Crystal record: HfZr2TaS8 (P2)

The starting structure is that of HfS2 (P-3m1), with 1/2 of the Hf replaced by Zr and 1/4 of the Hf replaced by Ta in one ordered arrangement.

Method
Structure relaxed by PBE+D3(BJ) in a DFT program.

Computing times, on virtual CPUs of a shared Intel Xeon (Granite Rapids) server
Method | k-points | One run
PBE+D3(BJ) | 6×5×5 | 1.7 min on 2 CPUs
r2SCAN+D3(BJ) | 6×5×5 | 4.8 min on 1 CPU
One run is the wall time to compute the 12-atom cell from scratch, at fixed geometry with those k-points, plus any analysis of its bands, orbitals and charges, which differs between methods.

The density of states is a broadened average over interpolated bands, and can be 20% or more from the value at the Fermi level itself. The orbitals' densities at the program's own Fermi level add up to more than the PBE+D3(BJ) density of states. Two such values in three are over 10% too low, and some by half. The formation energy's elemental references include the S8 molecule.

Structure
data_HfZr2TaS8
_symmetry_space_group_name_H-M 'P2'
_symmetry_Int_Tables_number 3
_cell_length_a 5.743
_cell_length_b 7.077
_cell_length_c 6.129
_cell_angle_alpha 90
_cell_angle_beta 90.03
_cell_angle_gamma 90
loop_
_atom_site_label
_atom_site_fract_x
_atom_site_fract_y
_atom_site_fract_z
S1 0.2597 0.7595 0.6609
S2 0.2584 0.0019 0.1776
S3 0.2581 0.2408 0.6643
S4 0.2622 0.4982 0.165
Zr1 0 0.4997 0.5
Zr2 0 0.7501 0
Hf1 0 0.2503 0
Ta1 0 0.9991 0.5

Properties
Property | PBE+D3(BJ)
Formation energy (eV/atom) | −1.533
Volume per atom (Å³) | 20.76
Density of states within 0.4 eV of E_F (states/eV per atom) | 0.28

It has no band gap in PBE+D3(BJ), and the states at the Fermi level are mainly Zr d, Ta d and S p.